Relaxed structures: CsInBiH

Films of CsInBiH with (11-20) faces were cut to different thicknesses. Each has the bulk's composition, and bare surfaces. Indices refer to the conventional cell of the ordered crystal (P3m1). The in-plane lattice was held at the bulk's, and all atoms relaxed.

CsInBiH (P3m1), relaxed in AM05 (SIESTA):
{"group": "P3m1", "cell": {"a": 4.802, "c": 6.736}, "sites": [["Bi", "1c", "2/3", "1/3", 0.5709], ["Cs", "1a", 0, 0, 0.0026], ["H", "1b", "1/3", "2/3", 0.1435], ["In", "1b", "1/3", "2/3", 0.4184]]}

The (11-20) surface of CsInBiH (P3m1), 4.8 Å film, relaxed in HSE06 (VASP):
8
Lattice="6.8285 0 0 0 8.2868 0 0 0 15.3771" pbc="T T F"
H 4.702 1.998 5.358
Cs 0.323 4.107 6.066
Bi 3.675 6.606 6.182
In 4.032 1.1 6.761
In 4.032 5.244 8.616
Bi 3.675 2.462 9.195
Cs 0.323 8.251 9.311
H 4.702 6.141 10.02

The (11-20) surface of CsInBiH (P3m1), 4.8 Å film, relaxed in PBEsol (VASP):
8
Lattice="6.5727 0 0 0 8.249 0 0 0 15.3771" pbc="T T F"
H 4.595 2.013 5.38
Cs 0.343 3.991 6.228
Bi 3.457 6.613 6.202
In 3.86 1.132 6.761
In 3.86 5.256 8.617
Cs 0.343 8.115 9.149
Bi 3.457 2.488 9.175
H 4.595 6.138 9.997

The (11-20) surface of CsInBiH (P3m1), 4.8 Å film, relaxed in r2SCAN (VASP):
8
Lattice="6.7414 0 0 0 8.3221 0 0 0 15.3771" pbc="T T F"
H 4.559 2.04 5.346
Cs 0.374 4.038 6.119
Bi 3.668 6.667 6.168
In 3.968 1.126 6.772
In 3.968 5.287 8.605
Bi 3.668 2.506 9.209
Cs 0.374 8.199 9.258
H 4.559 6.201 10.032

The (11-20) surface of CsInBiH (P3m1), 4.8 Å film, relaxed in AM05 (SIESTA):
8
Lattice="6.7359 0 0 0 8.3177 0 0 0 15.3771" pbc="T T F"
H 4.713 2.006 5.334
Cs 0.333 4.082 6.244
Bi 3.56 6.644 6.198
In 3.954 1.131 6.737
In 3.954 5.29 8.64
Cs 0.333 8.24 9.133
Bi 3.56 2.485 9.18
H 4.713 6.165 10.043

The (11-20) surface of CsInBiH (P3m1), 7.1 Å film, relaxed in HSE06 (VASP):
12
Lattice="6.8285 0 0 0 8.2868 0 0 0 17.7543" pbc="T T F"
H 4.869 2.097 5.738
Cs 0.026 4.374 6.096
Bi 3.599 6.657 6.233
In 3.905 1.081 6.856
Bi 2.772 2.817 8.877
H 5.894 5.141 8.877
In 4.08 5.546 8.877
Cs 0.654 7.798 8.877
In 3.905 1.081 10.898
Bi 3.599 6.657 11.521
Cs 0.026 4.374 11.658
H 4.869 2.097 12.017

The (11-20) surface of CsInBiH (P3m1), 7.1 Å film, relaxed in PBEsol (VASP):
12
Lattice="6.5727 0 0 0 8.249 0 0 0 17.7543" pbc="T T F"
H 4.683 2.122 5.748
Cs 0.069 4.332 6.153
Bi 3.493 6.636 6.247
In 3.748 1.087 6.877
Bi 2.582 2.807 8.877
H 5.711 5.078 8.877
In 3.901 5.499 8.877
Cs 0.585 7.755 8.877
In 3.748 1.087 10.877
Bi 3.493 6.636 11.508
Cs 0.069 4.332 11.602
H 4.683 2.122 12.006

The (11-20) surface of CsInBiH (P3m1), 7.1 Å film, relaxed in r2SCAN (VASP):
12
Lattice="6.7414 0 0 0 8.3221 0 0 0 17.7543" pbc="T T F"
H 4.682 2.162 5.653
Cs 0.1 4.34 6.093
Bi 3.643 6.712 6.232
In 3.834 1.111 6.831
Bi 2.711 2.824 8.877
H 5.84 5.104 8.877
In 4.038 5.55 8.877
Cs 0.602 7.807 8.877
In 3.834 1.111 10.923
Bi 3.643 6.712 11.522
Cs 0.1 4.34 11.661
H 4.682 2.162 12.102

The (11-20) surface of CsInBiH (P3m1), 7.1 Å film, relaxed in AM05 (SIESTA):
12
Lattice="6.7359 0 0 0 8.3177 0 0 0 17.7543" pbc="T T F"
H 4.833 2.086 5.705
Cs 0.006 4.38 6.136
Bi 3.531 6.671 6.219
In 3.851 1.077 6.855
Bi 2.729 2.845 8.877
H 5.855 5.184 8.877
In 4.012 5.583 8.877
Cs 0.64 7.865 8.877
In 3.851 1.077 10.899
Bi 3.531 6.671 11.536
Cs 0.006 4.38 11.618
H 4.833 2.086 12.05

The (11-20) surface of CsInBiH (P3m1), 9.5 Å film, relaxed in HSE06 (VASP):
16
Lattice="6.8285 0 0 0 8.2868 0 0 0 20.1314" pbc="T T F"
H 4.902 2.075 5.577
Cs 0.001 4.4 6.217
Bi 3.566 6.676 6.267
In 3.955 1.118 6.762
Cs 0.347 8.037 8.674
Bi 2.886 2.754 8.859
In 3.994 5.509 8.905
H 5.814 5.34 9.108
H 5.814 1.196 11.024
In 3.994 1.366 11.226
Bi 2.886 6.897 11.273
Cs 0.347 3.894 11.458
In 3.955 5.261 13.369
Cs 0.001 0.257 13.915
Bi 3.566 2.533 13.864
H 4.902 6.219 14.554

The (11-20) surface of CsInBiH (P3m1), 9.5 Å film, relaxed in PBEsol (VASP):
16
Lattice="6.5727 0 0 0 8.249 0 0 0 20.1314" pbc="T T F"
H 4.611 2.116 5.481
Cs 0.025 4.326 6.301
Bi 3.445 6.645 6.265
In 3.792 1.121 6.727
Cs 0.304 8.013 8.703
Bi 2.792 2.729 8.868
In 3.859 5.481 8.893
H 5.682 5.314 9.08
H 5.682 1.189 11.052
In 3.859 1.357 11.239
Bi 2.792 6.854 11.263
Cs 0.304 3.889 11.428
In 3.792 5.245 13.405
Cs 0.025 0.202 13.83
Bi 3.445 2.521 13.866
H 4.611 6.24 14.65

The (11-20) surface of CsInBiH (P3m1), 9.5 Å film, relaxed in r2SCAN (VASP):
16
Lattice="6.7414 0 0 0 8.3221 0 0 0 20.1314" pbc="T T F"
H 4.669 2.131 5.453
Cs 0.06 4.362 6.222
Bi 3.563 6.72 6.233
In 3.879 1.134 6.714
Cs 0.31 8.088 8.686
Bi 2.899 2.749 8.873
In 3.969 5.523 8.867
H 5.791 5.356 9.061
H 5.791 1.195 11.071
In 3.969 1.362 11.264
Bi 2.899 6.91 11.258
Cs 0.31 3.927 11.445
In 3.879 5.295 13.418
Cs 0.06 0.201 13.909
Bi 3.563 2.559 13.898
H 4.669 6.292 14.678

The (11-20) surface of CsInBiH (P3m1), 9.5 Å film, relaxed in AM05 (SIESTA):
16
Lattice="6.7359 0 0 0 8.3177 0 0 0 20.1314" pbc="T T F"
H 4.808 2.089 5.494
Cs 6.723 4.384 6.275
Bi 3.515 6.691 6.252
In 3.893 1.12 6.733
Cs 0.327 8.083 8.669
Bi 2.851 2.77 8.854
In 3.946 5.536 8.903
H 5.791 5.369 9.105
H 5.791 1.21 11.026
In 3.946 1.377 11.228
Bi 2.851 6.929 11.277
Cs 0.327 3.925 11.463
In 3.893 5.279 13.398
Cs 6.723 0.226 13.857
Bi 3.515 2.532 13.879
H 4.808 6.248 14.637
